Relaxed structures: Rb2Te

A uniaxial stress strained Rb2Te along [001]. Positive strain is tensile. The atoms and the rest of the lattice relaxed, so that the only stress is the imposed one.

Rb2Te (Fm-3m), -1% uniaxial strain along [001], relaxed in r2SCAN (VASP):
{"group": "I4/mmm", "cell": {"a": 6.07, "c": 8.472}, "sites": [["Rb", "4d", 0, 0.5, 0.25], ["Te", "2a", 0, 0, 0]]}

Rb2Te (Fm-3m), -1% uniaxial strain along [001], relaxed in PBEsol (Quantum ESPRESSO):
{"group": "I4/mmm", "cell": {"a": 5.98, "c": 8.347}, "sites": [["Rb", "4d", 0, 0.5, 0.25], ["Te", "2a", 0, 0, 0]]}

Rb2Te (Fm-3m), -1% uniaxial strain along [001], relaxed in LDA (GPAW):
{"group": "I4/mmm", "cell": {"a": 5.856, "c": 8.172}, "sites": [["Rb", "4d", 0, 0.5, 0.25], ["Te", "2a", 0, 0, 0]]}

Rb2Te (Fm-3m), -1% uniaxial strain along [001], relaxed in PBE (SIESTA):
{"group": "I4/mmm", "cell": {"a": 6.094, "c": 8.511}, "sites": [["Rb", "4d", 0, 0.5, 0.25], ["Te", "2a", 0, 0, 0]]}

Rb2Te (Fm-3m), -2% uniaxial strain along [001], relaxed in r2SCAN (VASP):
{"group": "I4/mmm", "cell": {"a": 6.088, "c": 8.387}, "sites": [["Rb", "4d", 0, 0.5, 0.25], ["Te", "2a", 0, 0, 0]]}

Rb2Te (Fm-3m), -2% uniaxial strain along [001], relaxed in PBEsol (Quantum ESPRESSO):
{"group": "I4/mmm", "cell": {"a": 5.997, "c": 8.263}, "sites": [["Rb", "4d", 0, 0.5, 0.25], ["Te", "2a", 0, 0, 0]]}

Rb2Te (Fm-3m), -2% uniaxial strain along [001], relaxed in LDA (GPAW):
{"group": "I4/mmm", "cell": {"a": 5.875, "c": 8.09}, "sites": [["Rb", "4d", 0, 0.5, 0.25], ["Te", "2a", 0, 0, 0]]}

Rb2Te (Fm-3m), -2% uniaxial strain along [001], relaxed in PBE (SIESTA):
{"group": "I4/mmm", "cell": {"a": 6.11, "c": 8.425}, "sites": [["Rb", "4d", 0, 0.5, 0.25], ["Te", "2a", 0, 0, 0]]}

Rb2Te (Fm-3m), -3% uniaxial strain along [001], relaxed in r2SCAN (VASP):
{"group": "I4/mmm", "cell": {"a": 6.106, "c": 8.301}, "sites": [["Rb", "4d", 0, 0.5, 0.25], ["Te", "2a", 0, 0, 0]]}

Rb2Te (Fm-3m), -3% uniaxial strain along [001], relaxed in PBEsol (Quantum ESPRESSO):
{"group": "I4/mmm", "cell": {"a": 6.014, "c": 8.179}, "sites": [["Rb", "4d", 0, 0.5, 0.25], ["Te", "2a", 0, 0, 0]]}

Rb2Te (Fm-3m), -3% uniaxial strain along [001], relaxed in LDA (GPAW):
{"group": "I4/mmm", "cell": {"a": 5.894, "c": 8.007}, "sites": [["Rb", "4d", 0, 0.5, 0.25], ["Te", "2a", 0, 0, 0]]}

Rb2Te (Fm-3m), -3% uniaxial strain along [001], relaxed in PBE (SIESTA):
{"group": "I4/mmm", "cell": {"a": 6.127, "c": 8.339}, "sites": [["Rb", "4d", 0, 0.5, 0.25], ["Te", "2a", 0, 0, 0]]}

Rb2Te (Fm-3m), -3% uniaxial strain along [001], other dimensions held, relaxed in r2SCAN (VASP):
{"group": "I4/mmm", "cell": {"a": 6.051, "c": 8.301}, "sites": [["Rb", "4d", 0, 0.5, 0.25], ["Te", "2a", 0, 0, 0]]}

Rb2Te (Fm-3m), -3% uniaxial strain along [001], other dimensions held, relaxed in PBEsol (Quantum ESPRESSO):
{"group": "I4/mmm", "cell": {"a": 5.962, "c": 8.179}, "sites": [["Rb", "4d", 0, 0.5, 0.25], ["Te", "2a", 0, 0, 0]]}

Rb2Te (Fm-3m), -3% uniaxial strain along [001], other dimensions held, relaxed in LDA (GPAW):
{"group": "I4/mmm", "cell": {"a": 5.837, "c": 8.007}, "sites": [["Rb", "4d", 0, 0.5, 0.25], ["Te", "2a", 0, 0, 0]]}

Rb2Te (Fm-3m), -3% uniaxial strain along [001], other dimensions held, relaxed in PBE (SIESTA):
{"group": "I4/mmm", "cell": {"a": 6.079, "c": 8.339}, "sites": [["Rb", "4d", 0, 0.5, 0.25], ["Te", "2a", 0, 0, 0]]}
